Ni2Ir4GaAl (P4/mmm)

Ni2Ir4GaAl was derived from Fe2Ir4GaAl (P4/mmm) by replacing Fe by Ni.

Structure relaxed by PBEsol in the program VASP. Relaxed separately: the hybrid HSE06 (our DFT code).

Computing times, on virtual CPUs of a shared AMD EPYC server
Method | k-points | One run
PBEsol (VASP) | 9×9×6 | not given
r2SCAN-L (VASP) | 9×9×6 | not given
r2SCAN+rVV10 (our DFT code) | 9×9×6 | 58 s on 1 CPU
HSE06 (our DFT code) | 7×7×5 | 86 s on 8 CPUs
PBEsol+DMFT (w2dynamics) | 10×10×8 | not given
One run is the wall time to compute the 8-atom cell from scratch, at fixed geometry with those k-points, plus any analysis of its bands, orbitals and charges, which differs between methods. DMFT's k-points and times are for primitive cells, which can have fewer atoms, and one run covers its bands and all the iterations of its loop.

The anisotropy is the energy with the spins across an axis, as a mean over such directions, less that with them along it. Here that axis is the crystal's main axis of symmetry. It is the spin-orbit part alone, with no dipolar or shape energy, for a perfectly ordered crystal at 0 K, from the magnetic force theorem on a finer k-mesh than the one listed (in the first method, 15×15×11). In tests on 17 metals, PBEsol gave the measured sign for 16, but came within a factor of two for only 10. HSE06 tends to make a metal's bands too wide and its moments too large, so a GGA is often nearer to measurement. Bulk Ni2Ir4GaAl was computed with parallel spins. At its relaxed geometry under PBEsol, the lower of two antiparallel starts ends within 15 meV per magnetic atom, so the true order is left open.

The crystal is tetragonal (P4/mmm). Its primitive cell in extended XYZ format, in Å:
8
Lattice="4.1858 0 0 0 4.1858 0 0 0 5.9296" pbc="T T T"
Al 2.093 2.093 0
Ni 0 0 0
Ni 2.093 2.093 2.965
Ga 0 0 2.965
Ir 0 2.093 1.473
Ir 0 2.093 4.456
Ir 2.093 0 1.473
Ir 2.093 0 4.456

Method | Formation energy (eV/atom) | Spin moment per atom (μB) | Volume per atom (Å³) | Magnetocrystalline anisotropy (positive for an easy axis), in meV/atom
PBEsol | −0.251 | 0.34 | 12.99 | 0.017
HSE06 | n/a | 0.53 | n/a | n/a

It has no band gap in PBEsol, and the states at the Fermi level are mainly Ir d and Ni d. It has none in HSE06 either. LDA in our DFT code disagrees on the spin moment per atom, giving 0.00 μB. Local-orbital LDA in the program SIESTA disagrees on the spin moment per atom, giving 0.05 μB. Dynamical mean-field theory (PBEsol+DMFT in w2dynamics; U = 8.5 eV and J = 0.93 eV on Ni d) describes the paramagnet at 600 K. Such results depend on U and J. The paramagnet is a Fermi liquid. It has a mass enhancement of 1.4 and no large unscreened d moment.

At 0 K, PBEsol in our DFT code finds no imaginary vibration at the zone centre.